Relaxed structures: YSi2

In YSi2, a fraction x of the Si atoms was replaced by Sn. Every composition used one cell of 12 atoms with 8 of these sites, and the atoms and the lattice relaxed.

YSi2 (Fddd), relaxed in PBEsol:
{"group": "Fddd", "origin": 2, "cell": {"a": 5.528, "b": 5.535, "c": 14.677}, "sites": [["Si", "16g", 0.125, 0.125, 0.0435], ["Y", "8b", 0.125, 0.125, 0.625]]}

YSi2 (Fddd), relaxed in HSE06:
{"group": "Fddd", "origin": 2, "cell": {"a": 5.548, "b": 5.551, "c": 14.848}, "sites": [["Si", "16g", 0.125, 0.125, 0.0433], ["Y", "8b", 0.125, 0.125, 0.625]]}

YSi2 (Fddd), relaxed in HISS:
{"group": "Fddd", "origin": 2, "cell": {"a": 5.538, "b": 5.54, "c": 14.773}, "sites": [["Si", "16g", 0.125, 0.125, 0.0431], ["Y", "8b", 0.125, 0.125, 0.625]]}

Y4Sn3Si5 (C2), relaxed in HSE06:
{"group": "C2", "cell": {"a": 5.651, "b": 17.282, "c": 5.627, "beta": 91.05}, "sites": [["Si", "2a", 0, 0.0516, 0], ["Si", "2a", 0, 0.9155, 0], ["Si", "2b", 0, 0.5779, 0.5], ["Si", "4c", 0.2363, 0.8306, 0.2382], ["Sn", "2b", 0, 0.4222, 0.5], ["Sn", "4c", 0.2332, 0.1655, 0.7663], ["Y", "2a", 0, 0.4987, 0], ["Y", "2b", 0, 0.9947, 0.5], ["Y", "4c", 0.2496, 0.2737, 0.2533]]}

Y4Sn3Si5 (C2), relaxed in HISS:
{"group": "C2", "cell": {"a": 5.643, "b": 17.22, "c": 5.619, "beta": 91.1}, "sites": [["Si", "2a", 0, 0.0518, 0], ["Si", "2a", 0, 0.9157, 0], ["Si", "2b", 0, 0.5781, 0.5], ["Si", "4c", 0.2357, 0.8314, 0.2384], ["Sn", "2b", 0, 0.4221, 0.5], ["Sn", "4c", 0.2335, 0.1647, 0.7661], ["Y", "2a", 0, 0.4984, 0], ["Y", "2b", 0, 0.9944, 0.5], ["Y", "4c", 0.249, 0.2737, 0.2527]]}

YSnSi (Fdd2), relaxed in PBEsol:
{"group": "Fdd2", "cell": {"a": 5.586, "b": 5.589, "c": 17.986}, "sites": [["Si", "8a", 0, 0, 0.9319], ["Sn", "8a", 0, 0, 0.0826], ["Y", "8a", 0, 0, 0.4854]]}

YSnSi (Fdd2), relaxed in HSE06:
{"group": "Fdd2", "cell": {"a": 5.64, "b": 5.643, "c": 18.092}, "sites": [["Si", "8a", 0, 0, 0.9317], ["Sn", "8a", 0, 0, 0.083], ["Y", "8a", 0, 0, 0.4853]]}

YSnSi (Fdd2), relaxed in HISS:
{"group": "Fdd2", "cell": {"a": 5.639, "b": 5.641, "c": 17.991}, "sites": [["Si", "8a", 0, 0, 0.9311], ["Sn", "8a", 0, 0, 0.0831], ["Y", "8a", 0, 0, 0.4857]]}

Y2Sn3Si (C2221), unstable to distortion according to a learned potential, relaxed in HSE06:
{"group": "C222_1", "cell": {"a": 5.823, "b": 18.246, "c": 5.891}, "sites": [["Si", "4b", 0, 0.1991, 0.75], ["Sn", "4b", 0, 0.341, 0.75], ["Sn", "8c", 0.2011, 0.0828, 0.9661], ["Y", "4a", 0.2148, 0.5, 0], ["Y", "4b", 0, 0.2509, 0.25]]}

Y2Sn3Si (C2221), unstable to distortion according to a learned potential, relaxed in HISS:
{"group": "C222_1", "cell": {"a": 5.816, "b": 18.167, "c": 5.889}, "sites": [["Si", "4b", 0, 0.301, 0.75], ["Sn", "4b", 0, 0.1591, 0.75], ["Sn", "8c", 0.2027, 0.4168, 0.5338], ["Y", "4a", 0.217, 0, 0.5], ["Y", "4b", 0, 0.2492, 0.25]]}

YSn2 (Fddd), relaxed in PBEsol:
{"group": "Fddd", "origin": 2, "cell": {"a": 5.835, "b": 5.839, "c": 19.465}, "sites": [["Sn", "16g", 0.125, 0.125, 0.5504], ["Y", "8a", 0.125, 0.125, 0.125]]}

YSn2 (started in Fddd), relaxed in HSE06:
{"group": "I4_1/amd", "origin": 2, "cell": {"a": 4.183, "c": 19.505}, "sites": [["Sn", "8e", 0, 0.25, 0.8001], ["Y", "4b", 0, 0.25, 0.375]]}

YSn2 (started in Fddd), relaxed in HISS:
{"group": "I4_1/amd", "origin": 2, "cell": {"a": 4.182, "c": 19.413}, "sites": [["Sn", "8e", 0, 0.25, 0.7999], ["Y", "4b", 0, 0.25, 0.375]]}
